Relaxed structures: Ga2AlN2As

In Ga2AlN2As, one Al atom in 6 (3-fold site) was replaced by Si, Zn or Cd. All runs used one cell of 36 atoms, in which the atoms and the lattice relaxed.

Ga2AlN2As (P3m1), relaxed in r2SCAN+D4:
{"group": "P3m1", "cell": {"a": 3.388, "c": 17.091}, "sites": [["Al", "1a", 0, 0, 0.5133], ["Al", "1a", 0, 0, 0.7968], ["As", "1a", 0, 0, 0.3008], ["As", "1a", 0, 0, 0.9405], ["Ga", "1a", 0, 0, 0.1567], ["Ga", "1c", "2/3", "1/3", 0.0112], ["Ga", "1c", "2/3", "1/3", 0.3705], ["Ga", "1c", "2/3", "1/3", 0.6553], ["N", "1a", 0, 0, 0.624], ["N", "1c", "2/3", "1/3", 0.1251], ["N", "1c", "2/3", "1/3", 0.4854], ["N", "1c", "2/3", "1/3", 0.7704]]}

Si substituting for Al (3-fold site) in Ga2AlN2As (P3m1), 1 in 6, relaxed in r2SCAN:
{"group": "P31m", "cell": {"a": 5.908, "c": 17.055}, "sites": [["Al", "1a", 0, 0, 0.489], ["Al", "2b", "1/3", "2/3", 0.2009], ["Al", "2b", "1/3", "2/3", 0.4859], ["As", "1a", 0, 0, 0.0622], ["As", "1a", 0, 0, 0.6977], ["As", "2b", "1/3", "2/3", 0.0595], ["As", "2b", "1/3", "2/3", 0.6995], ["Ga", "1a", 0, 0, 0.8436], ["Ga", "2b", "1/3", "2/3", 0.8447], ["Ga", "3c", 0, 0.3266, 0.3457], ["Ga", "3c", 0, 0.3332, 0.9907], ["Ga", "3c", 0, 0.3355, 0.6298], ["N", "1a", 0, 0, 0.3784], ["N", "2b", "1/3", "2/3", 0.3731], ["N", "3c", 0, 0.3071, 0.2284], ["N", "3c", 0, 0.332, 0.8764], ["N", "3c", 0, 0.3353, 0.5136], ["Si", "1a", 0, 0, 0.1989]]}

Si substituting for Al (3-fold site) in Ga2AlN2As (P3m1), 1 in 6, relaxed in PBEsol:
{"group": "P31m", "cell": {"a": 5.808, "c": 17.47}, "sites": [["Al", "1a", 0, 0, 0.4873], ["Al", "2b", "1/3", "2/3", 0.2013], ["Al", "2b", "1/3", "2/3", 0.4852], ["As", "1a", 0, 0, 0.0679], ["As", "1a", 0, 0, 0.6992], ["As", "2b", "1/3", "2/3", 0.0619], ["As", "2b", "1/3", "2/3", 0.7001], ["Ga", "1a", 0, 0, 0.8439], ["Ga", "2b", "1/3", "2/3", 0.844], ["Ga", "3c", 0, 0.3287, 0.988], ["Ga", "3c", 0, 0.3291, 0.3454], ["Ga", "3c", 0, 0.3346, 0.6261], ["N", "1a", 0, 0, 0.3787], ["N", "2b", "1/3", "2/3", 0.3752], ["N", "3c", 0, 0.3123, 0.2307], ["N", "3c", 0, 0.3328, 0.8752], ["N", "3c", 0, 0.3346, 0.5131], ["Si", "1a", 0, 0, 0.202]]}

Si substituting for Al (3-fold site) in Ga2AlN2As (P3m1), 1 in 6, relaxed in r2SCAN+D4:
{"group": "P31m", "cell": {"a": 5.879, "c": 17.024}, "sites": [["Al", "1a", 0, 0, 0.489], ["Al", "2b", "1/3", "2/3", 0.2011], ["Al", "2b", "1/3", "2/3", 0.4859], ["As", "1a", 0, 0, 0.0626], ["As", "1a", 0, 0, 0.6979], ["As", "2b", "1/3", "2/3", 0.0599], ["As", "2b", "1/3", "2/3", 0.6998], ["Ga", "1a", 0, 0, 0.8434], ["Ga", "2b", "1/3", "2/3", 0.8445], ["Ga", "3c", 0, 0.3269, 0.3457], ["Ga", "3c", 0, 0.3331, 0.9904], ["Ga", "3c", 0, 0.3356, 0.6295], ["N", "1a", 0, 0, 0.3784], ["N", "2b", "1/3", "2/3", 0.3731], ["N", "3c", 0, 0.3077, 0.2284], ["N", "3c", 0, 0.332, 0.8762], ["N", "3c", 0, 0.3354, 0.5135], ["Si", "1a", 0, 0, 0.199]]}

Si substituting for Al (3-fold site) in Ga2AlN2As (P3m1), 1 in 6, relaxed in HSE06:
{"group": "P31m", "cell": {"a": 5.92, "c": 16.986}, "sites": [["Al", "1a", 0, 0, 0.4893], ["Al", "2b", "1/3", "2/3", 0.2019], ["Al", "2b", "1/3", "2/3", 0.4858], ["As", "1a", 0, 0, 0.0623], ["As", "1a", 0, 0, 0.6967], ["As", "2b", "1/3", "2/3", 0.0598], ["As", "2b", "1/3", "2/3", 0.6991], ["Ga", "1a", 0, 0, 0.843], ["Ga", "2b", "1/3", "2/3", 0.8445], ["Ga", "3c", 0, 0.3261, 0.3462], ["Ga", "3c", 0, 0.3334, 0.9908], ["Ga", "3c", 0, 0.336, 0.6296], ["N", "1a", 0, 0, 0.3784], ["N", "2b", "1/3", "2/3", 0.3723], ["N", "3c", 0, 0.3055, 0.2288], ["N", "3c", 0, 0.3319, 0.8762], ["N", "3c", 0, 0.3357, 0.5129], ["Si", "1a", 0, 0, 0.1996]]}

Zn substituting for Al (3-fold site) in Ga2AlN2As (P3m1), 1 in 6, relaxed in r2SCAN:
{"group": "P31m", "cell": {"a": 5.867, "c": 17.314}, "sites": [["Al", "1a", 0, 0, 0.4854], ["Al", "2b", "1/3", "2/3", 0.2072], ["Al", "2b", "1/3", "2/3", 0.4866], ["As", "1a", 0, 0, 0.0582], ["As", "1a", 0, 0, 0.7], ["As", "2b", "1/3", "2/3", 0.0588], ["As", "2b", "1/3", "2/3", 0.6991], ["Ga", "1a", 0, 0, 0.8424], ["Ga", "2b", "1/3", "2/3", 0.8416], ["Ga", "3c", 0, 0.3323, 0.6291], ["Ga", "3c", 0, 0.3327, 0.9863], ["Ga", "3c", 0, 0.3354, 0.343], ["N", "1a", 0, 0, 0.3768], ["N", "2b", "1/3", "2/3", 0.3788], ["N", "3c", 0, 0.3325, 0.5169], ["N", "3c", 0, 0.3342, 0.8731], ["N", "3c", 0, 0.3591, 0.2315], ["Zn", "1a", 0, 0, 0.2035]]}

Zn substituting for Al (3-fold site) in Ga2AlN2As (P3m1), 1 in 6, relaxed in PBEsol:
{"group": "P31m", "cell": {"a": 5.839, "c": 17.405}, "sites": [["Al", "1a", 0, 0, 0.4851], ["Al", "2b", "1/3", "2/3", 0.2078], ["Al", "2b", "1/3", "2/3", 0.4859], ["As", "1a", 0, 0, 0.0599], ["As", "1a", 0, 0, 0.7004], ["As", "2b", "1/3", "2/3", 0.06], ["As", "2b", "1/3", "2/3", 0.6997], ["Ga", "1a", 0, 0, 0.8433], ["Ga", "2b", "1/3", "2/3", 0.8425], ["Ga", "3c", 0, 0.3322, 0.986], ["Ga", "3c", 0, 0.3324, 0.6276], ["Ga", "3c", 0, 0.3345, 0.3429], ["N", "1a", 0, 0, 0.3767], ["N", "2b", "1/3", "2/3", 0.3782], ["N", "3c", 0, 0.3327, 0.516], ["N", "3c", 0, 0.3342, 0.8734], ["N", "3c", 0, 0.3557, 0.2315], ["Zn", "1a", 0, 0, 0.2042]]}

Zn substituting for Al (3-fold site) in Ga2AlN2As (P3m1), 1 in 6, relaxed in r2SCAN+D4:
{"group": "P31m", "cell": {"a": 5.845, "c": 17.257}, "sites": [["Al", "1a", 0, 0, 0.4854], ["Al", "2b", "1/3", "2/3", 0.207], ["Al", "2b", "1/3", "2/3", 0.4865], ["As", "1a", 0, 0, 0.0586], ["As", "1a", 0, 0, 0.7003], ["As", "2b", "1/3", "2/3", 0.059], ["As", "2b", "1/3", "2/3", 0.6994], ["Ga", "1a", 0, 0, 0.8425], ["Ga", "2b", "1/3", "2/3", 0.8417], ["Ga", "3c", 0, 0.3322, 0.6291], ["Ga", "3c", 0, 0.3326, 0.9863], ["Ga", "3c", 0, 0.3353, 0.3429], ["N", "1a", 0, 0, 0.3767], ["N", "2b", "1/3", "2/3", 0.3787], ["N", "3c", 0, 0.3325, 0.5168], ["N", "3c", 0, 0.3342, 0.8731], ["N", "3c", 0, 0.3586, 0.2313], ["Zn", "1a", 0, 0, 0.2035]]}

Zn substituting for Al (3-fold site) in Ga2AlN2As (P3m1), 1 in 6, relaxed in HSE06:
{"group": "P31m", "cell": {"a": 5.861, "c": 17.351}, "sites": [["Al", "1a", 0, 0, 0.4851], ["Al", "2b", "1/3", "2/3", 0.2083], ["Al", "2b", "1/3", "2/3", 0.4863], ["As", "1a", 0, 0, 0.058], ["As", "1a", 0, 0, 0.6999], ["As", "2b", "1/3", "2/3", 0.0594], ["As", "2b", "1/3", "2/3", 0.6988], ["Ga", "1a", 0, 0, 0.8424], ["Ga", "2b", "1/3", "2/3", 0.8413], ["Ga", "3c", 0, 0.3321, 0.6284], ["Ga", "3c", 0, 0.3335, 0.9857], ["Ga", "3c", 0, 0.3355, 0.3435], ["N", "1a", 0, 0, 0.3769], ["N", "2b", "1/3", "2/3", 0.3789], ["N", "3c", 0, 0.3325, 0.5165], ["N", "3c", 0, 0.3344, 0.8728], ["N", "3c", 0, 0.3595, 0.2322], ["Zn", "1a", 0, 0, 0.204]]}

Cd substituting for Al (3-fold site) in Ga2AlN2As (P3m1), 1 in 6, relaxed in r2SCAN:
{"group": "P31m", "cell": {"a": 5.903, "c": 17.385}, "sites": [["Al", "1a", 0, 0, 0.4853], ["Al", "2b", "1/3", "2/3", 0.2096], ["Al", "2b", "1/3", "2/3", 0.4881], ["As", "1a", 0, 0, 0.0489], ["As", "1a", 0, 0, 0.7007], ["As", "2b", "1/3", "2/3", 0.0588], ["As", "2b", "1/3", "2/3", 0.6977], ["Cd", "1a", 0, 0, 0.1997], ["Ga", "1a", 0, 0, 0.8432], ["Ga", "2b", "1/3", "2/3", 0.8394], ["Ga", "3c", 0, 0.33, 0.6294], ["Ga", "3c", 0, 0.3399, 0.3449], ["Ga", "3c", 0, 0.3414, 0.9842], ["N", "1a", 0, 0, 0.3766], ["N", "2b", "1/3", "2/3", 0.3812], ["N", "3c", 0, 0.3314, 0.5176], ["N", "3c", 0, 0.3371, 0.8714], ["N", "3c", 0, 0.3813, 0.2346]]}

Cd substituting for Al (3-fold site) in Ga2AlN2As (P3m1), 1 in 6, relaxed in PBEsol:
{"group": "P31m", "cell": {"a": 5.88, "c": 17.444}, "sites": [["Al", "1a", 0, 0, 0.4852], ["Al", "2b", "1/3", "2/3", 0.2101], ["Al", "2b", "1/3", "2/3", 0.4877], ["As", "1a", 0, 0, 0.0497], ["As", "1a", 0, 0, 0.7015], ["As", "2b", "1/3", "2/3", 0.06], ["As", "2b", "1/3", "2/3", 0.6982], ["Cd", "1a", 0, 0, 0.1992], ["Ga", "1a", 0, 0, 0.8443], ["Ga", "2b", "1/3", "2/3", 0.8401], ["Ga", "3c", 0, 0.3297, 0.6283], ["Ga", "3c", 0, 0.3383, 0.3448], ["Ga", "3c", 0, 0.3421, 0.9839], ["N", "1a", 0, 0, 0.3767], ["N", "2b", "1/3", "2/3", 0.3806], ["N", "3c", 0, 0.3316, 0.517], ["N", "3c", 0, 0.3372, 0.8714], ["N", "3c", 0, 0.3772, 0.2345]]}

Cd substituting for Al (3-fold site) in Ga2AlN2As (P3m1), 1 in 6, relaxed in r2SCAN+D4:
{"group": "P31m", "cell": {"a": 5.881, "c": 17.326}, "sites": [["Al", "1a", 0, 0, 0.4852], ["Al", "2b", "1/3", "2/3", 0.2093], ["Al", "2b", "1/3", "2/3", 0.4881], ["As", "1a", 0, 0, 0.0491], ["As", "1a", 0, 0, 0.7011], ["As", "2b", "1/3", "2/3", 0.0591], ["As", "2b", "1/3", "2/3", 0.6979], ["Cd", "1a", 0, 0, 0.1997], ["Ga", "1a", 0, 0, 0.8434], ["Ga", "2b", "1/3", "2/3", 0.8395], ["Ga", "3c", 0, 0.3298, 0.6293], ["Ga", "3c", 0, 0.3398, 0.3448], ["Ga", "3c", 0, 0.3416, 0.9842], ["N", "1a", 0, 0, 0.3765], ["N", "2b", "1/3", "2/3", 0.3811], ["N", "3c", 0, 0.3313, 0.5175], ["N", "3c", 0, 0.3371, 0.8713], ["N", "3c", 0, 0.3809, 0.2343]]}

Cd substituting for Al (3-fold site) in Ga2AlN2As (P3m1), 1 in 6, relaxed in HSE06:
{"group": "P31m", "cell": {"a": 5.896, "c": 17.416}, "sites": [["Al", "1a", 0, 0, 0.4851], ["Al", "2b", "1/3", "2/3", 0.2108], ["Al", "2b", "1/3", "2/3", 0.4878], ["As", "1a", 0, 0, 0.0489], ["As", "1a", 0, 0, 0.7007], ["As", "2b", "1/3", "2/3", 0.0593], ["As", "2b", "1/3", "2/3", 0.6975], ["Cd", "1a", 0, 0, 0.1994], ["Ga", "1a", 0, 0, 0.8432], ["Ga", "2b", "1/3", "2/3", 0.8392], ["Ga", "3c", 0, 0.3299, 0.6287], ["Ga", "3c", 0, 0.3393, 0.3454], ["Ga", "3c", 0, 0.3421, 0.9837], ["N", "1a", 0, 0, 0.3769], ["N", "2b", "1/3", "2/3", 0.3811], ["N", "3c", 0, 0.3315, 0.5173], ["N", "3c", 0, 0.3371, 0.8712], ["N", "3c", 0, 0.3798, 0.2352]]}

Cd substituting for Al (3-fold site) in Ga2AlN2As (P3m1), 1 in 6, relaxed in HISS:
{"group": "P31m", "cell": {"a": 5.869, "c": 17.249}, "sites": [["Al", "1a", 0, 0, 0.4855], ["Al", "2b", "1/3", "2/3", 0.2098], ["Al", "2b", "1/3", "2/3", 0.4882], ["As", "1a", 0, 0, 0.0479], ["As", "1a", 0, 0, 0.7008], ["As", "2b", "1/3", "2/3", 0.0581], ["As", "2b", "1/3", "2/3", 0.6977], ["Cd", "1a", 0, 0, 0.1987], ["Ga", "1a", 0, 0, 0.8425], ["Ga", "2b", "1/3", "2/3", 0.8388], ["Ga", "3c", 0, 0.3301, 0.6299], ["Ga", "3c", 0, 0.3395, 0.3451], ["Ga", "3c", 0, 0.3417, 0.9841], ["N", "1a", 0, 0, 0.3768], ["N", "2b", "1/3", "2/3", 0.3812], ["N", "3c", 0, 0.3314, 0.5183], ["N", "3c", 0, 0.337, 0.871], ["N", "3c", 0, 0.3796, 0.2349]]}
